Relaxed structures: HfZr3O8

Biaxial strain was applied to HfZr3O8 in the (010) plane. Positive strain is tensile. Indices refer to the conventional cell of the ordered crystal (Amm2). On the tetragonal axes of the simpler crystal in which Zr and Hf aren't told apart, (010) is of the type {100}. The atoms and the rest of the lattice relaxed, so that the only stress is the imposed one.

HfZr3O8 (Amm2), -1.5% biaxial strain in the (010) plane, relaxed in PBEsol (VASP):
{"group": "Amm2", "cell": {"a": 3.525, "b": 7.241, "c": 10.175}, "sites": [["Hf", "2a", 0, 0, 0.9996], ["O", "2b", 0.5, 0, 0.1033], ["O", "2b", 0.5, 0, 0.3533], ["O", "2b", 0.5, 0, 0.6054], ["O", "2b", 0.5, 0, 0.8542], ["O", "4d", 0, 0.2478, 0.1446], ["O", "4d", 0, 0.2485, 0.8974], ["Zr", "2a", 0, 0, 0.4988], ["Zr", "4e", 0.5, 0.2497, 0.7507]]}

HfZr3O8 (Amm2), +1.5% biaxial strain in the (010) plane, relaxed in PBEsol (VASP):
{"group": "Amm2", "cell": {"a": 3.632, "b": 7.073, "c": 10.485}, "sites": [["Hf", "2a", 0, 0, 0.0021], ["O", "2b", 0.5, 0, 0.0964], ["O", "2b", 0.5, 0, 0.3495], ["O", "2b", 0.5, 0, 0.5986], ["O", "2b", 0.5, 0, 0.8498], ["O", "4d", 0, 0.2471, 0.1513], ["O", "4d", 0, 0.2483, 0.9014], ["Zr", "2a", 0, 0, 0.5003], ["Zr", "4e", 0.5, 0.2496, 0.749]]}

HfZr3O8 (Amm2), +3% biaxial strain in the (010) plane, relaxed in PBEsol (VASP):
{"group": "Amm2", "cell": {"a": 3.686, "b": 6.995, "c": 10.64}, "sites": [["Hf", "2a", 0, 0, 0.0041], ["O", "2b", 0.5, 0, 0.0935], ["O", "2b", 0.5, 0, 0.347], ["O", "2b", 0.5, 0, 0.5956], ["O", "2b", 0.5, 0, 0.8468], ["O", "4d", 0, 0.2466, 0.1541], ["O", "4d", 0, 0.248, 0.904], ["Zr", "2a", 0, 0, 0.5014], ["Zr", "4e", 0.5, 0.2495, 0.7476]]}

HfZr3O8 (Amm2), +3% biaxial strain in the (010) plane, other dimensions held, relaxed in PBEsol (VASP):
{"group": "Amm2", "cell": {"a": 3.686, "b": 7.155, "c": 10.64}, "sites": [["Hf", "2a", 0, 0, 0.003], ["O", "2b", 0.5, 0, 0.0925], ["O", "2b", 0.5, 0, 0.345], ["O", "2b", 0.5, 0, 0.5946], ["O", "2b", 0.5, 0, 0.8448], ["O", "4d", 0, 0.2465, 0.1553], ["O", "4d", 0, 0.2481, 0.9061], ["Zr", "2a", 0, 0, 0.5005], ["Zr", "4e", 0.5, 0.2496, 0.7485]]}
